Crystal record: CsSbCl6 (R-3)

The starting structure is a calculated one from the Open Quantum Materials Database.

Method
We optimised the atoms and lattice with plane-wave r2SCAN in our DFT code, keeping the symmetry. We then ran the hybrid HSE06 (VASP) on the result. For comparison we relaxed it with PBEsol (our DFT code).

Computing times, on virtual CPUs of a shared AMD EPYC server
Method | k-points | One run
r2SCAN (our DFT code) | 5×5×5 | 44 s on 1 CPU
PBEsol (our DFT code) | 5×5×5 | 28 s on 1 CPU
r2SCAN+D3(BJ)-ATM (our DFT code) | 5×5×5 | 48 s on 1 CPU
mBEEF (VASP) | 5×5×5 | not given
HSE06 (VASP) | 3×3×3 | not given
RS-DDH (VASP) | 3×3×3 | not given
HSE06+BSE (VASP) | 5×5×5 | not given
One run is the wall time to compute the 8-atom cell from scratch, at fixed geometry with those k-points, plus any analysis of its bands, orbitals and charges, which differs between methods. One run of RS-DDH (VASP) leaves out the run for its permittivity. The time of a method with +BSE in its name includes its semilocal bands and screening, but not the run whose gap it borrows.

Spin-orbit coupling is left out of the properties listed below, though the crystal holds Sb.

Structure
The crystal is trigonal (R-3). Its primitive cell in extended XYZ format, in Å:
8
Lattice="0 -5.6228 2.9997 4.8695 2.8114 2.9997 -4.8695 2.8114 2.9997" pbc="T T T"
Cl 1.892 -0.451 5.897
Cl -1.892 0.451 3.102
Cl -0.555 1.864 5.897
Cl 0.555 -1.864 3.102
Cl -1.337 -1.413 5.897
Cl 1.337 1.413 3.102
Sb 0 0 4.5
Cs 0 0 0

Sb has 6 Cl at 2.40 Å.

Properties
Property | r2SCAN | HSE06 | PBEsol
Band gap (eV) | 2.45 | 3.33 | 1.96
Formation energy (eV/atom) | −1.305 | n/a | −1.146
Volume per atom (Å³) | 30.80 | n/a | 30.15
Mean static permittivity | 5.7 | n/a | n/a
Bulk modulus (GPa) | n/a | n/a | 8
Harmonic-mean electron mass (m_e) | 1.182 | n/a | 1.035

In r2SCAN the gap is indirect; the valence edge is mainly Cl p; the conduction edge is mainly Cl p and Sb s. Local-orbital LDA in the program SIESTA disagrees on the harmonic-mean electron mass, giving 2.532 m_e. The machine-learned potential PET-OMat-S disagrees on the volume per atom, giving 34.69 Å³. Excitons were added by the Bethe-Salpeter equation (HSE06+BSE, in VASP), on r2SCAN bands moved rigidly to the gap of HSE06. In tests, such excitons' binding energies lay 10 to 90% above those of published calculations. The ions are held still. In a polar crystal their screening weakens the real binding, at times severalfold if it is well under 1 eV. HSE06's gap is often 1 to 3 eV too narrow in a wide-gap crystal, and about 1 eV in a thin film, which puts the excitons too low by as much, and an index up to 15% too high. In HSE06+BSE, the lowest direct exciton's binding energy is 2.11 eV and the lowest bright exciton's energy is 1.96 eV. The binding energy counts from the smallest direct gap, and that exciton is dark or weak.

Stability
At 0 K, r2SCAN finds no imaginary vibration at the zone centre, though the machine-learned potential PET-OMat-S finds almost no stiffness against one strain.